Crystal record: Ni6CuAgAl8 (Cmmm)

Ni6CuAgAl8 was modelled from Ni3AgZn4 (Cmmm; itself made from NiZn by substitution) by replacing Zn by Al, then replacing 50% of the Ag by Cu in an ordered pattern.

VASP relaxed the cell in PBEsol, with PBE PAW potentials (Al, Ni, Cu, Ag), a 500 eV cutoff, Gaussian smearing of 0.1 eV. A copy was also relaxed with the machine-learned potential MACE-MPA-0.

Computing times, on virtual CPUs of a shared server
Method | k-points | One run
PBEsol (VASP) | 6×6×6 | 3.2 min on 4 CPUs
r2SCAN (VASP) | 6×6×6 | 5.3 min on 12 CPUs
MACE-MPA-0 | n/a | under 1 s on 1 CPU
One run is the wall time to compute the 16-atom cell from scratch, at fixed geometry with those k-points, plus any analysis of its bands, orbitals and charges, which differs between methods.

The density of states is a broadened average over interpolated bands, and can be 20% or more from the value at the Fermi level itself. The properties listed below are for a state with no moment on Ni. The k-mesh alone can make changes of about 3% in the density of states, so its trend here is hardly resolved.

data_Ni6CuAgAl8
_symmetry_space_group_name_H-M 'Cmmm'
_symmetry_Int_Tables_number 65
_cell_length_a 5.893
_cell_length_b 11.598
_cell_length_c 5.79
_cell_angle_alpha 90
_cell_angle_beta 90
_cell_angle_gamma 90
loop_
_atom_site_label
_atom_site_fract_x
_atom_site_fract_y
_atom_site_fract_z
Ni1 0 0 0
Ni2 0 0 0.5
Ni3 0 0.2592 0
Ni4 0 0.2554 0.5
Al1 0.2342 0.1304 0.2454
Cu1 0 0.5 0
Ag1 0 0.5 0.5

At 0 K, MACE-MPA-0 finds no imaginary vibration at the zone centre. Its PBEsol energy of mixing from Ni3AgAl4 and Ni3CuAl4 in the Cmmm structure is +7 meV/atom.

Property | Method and value
Formation energy (eV/atom) | PBEsol gives −0.540, MACE-MPA-0 gives −0.507
Volume per atom (Å³) | PBEsol gives 12.37, MACE-MPA-0 gives 12.65
Bulk modulus (GPa) | MACE-MPA-0 gives 153
Density of states within 0.4 eV of E_F (states/eV per atom) | PBEsol gives 0.32

It has no band gap in PBEsol, and the states at the Fermi level are mainly Ni d. The force field EAM has no result, as it relaxes the crystal to another structure.